Relaxed structures: CdZn3O4

In CdZn3O4, every Cd atom was replaced by Mg, Ge, Sn or Hg. Each began in the structure of CdZn3O4, and the atoms and the lattice relaxed within its symmetry.

SnZn3O4 (P3m1), unstable to distortion according to a learned potential, relaxed in PBE (Quantum ESPRESSO):
{"group": "P3m1", "cell": {"a": 3.334, "c": 11.542}, "sites": [["O", "1a", 0, 0, 0.0194], ["O", "1a", 0, 0, 0.573], ["O", "1b", "1/3", "2/3", 0.3493], ["O", "1b", "1/3", "2/3", 0.7966], ["Sn", "1a", 0, 0, 0.2452], ["Zn", "1a", 0, 0, 0.7525], ["Zn", "1b", "1/3", "2/3", 0.5288], ["Zn", "1b", "1/3", "2/3", 0.9751]]}

MgZn3O4 (P3m1), held on the lattice of CdZn3O4, relaxed in PBE (Quantum ESPRESSO):
{"group": "P3m1", "cell": {"a": 3.35, "c": 11.032}, "sites": [["Mg", "1a", 0, 0, 0.2518], ["O", "1a", 0, 0, 0.0633], ["O", "1a", 0, 0, 0.5599], ["O", "1b", "1/3", "2/3", 0.3095], ["O", "1b", "1/3", "2/3", 0.8108], ["Zn", "1a", 0, 0, 0.7485], ["Zn", "1b", "1/3", "2/3", 0.4972], ["Zn", "1b", "1/3", "2/3", 0.9991]]}
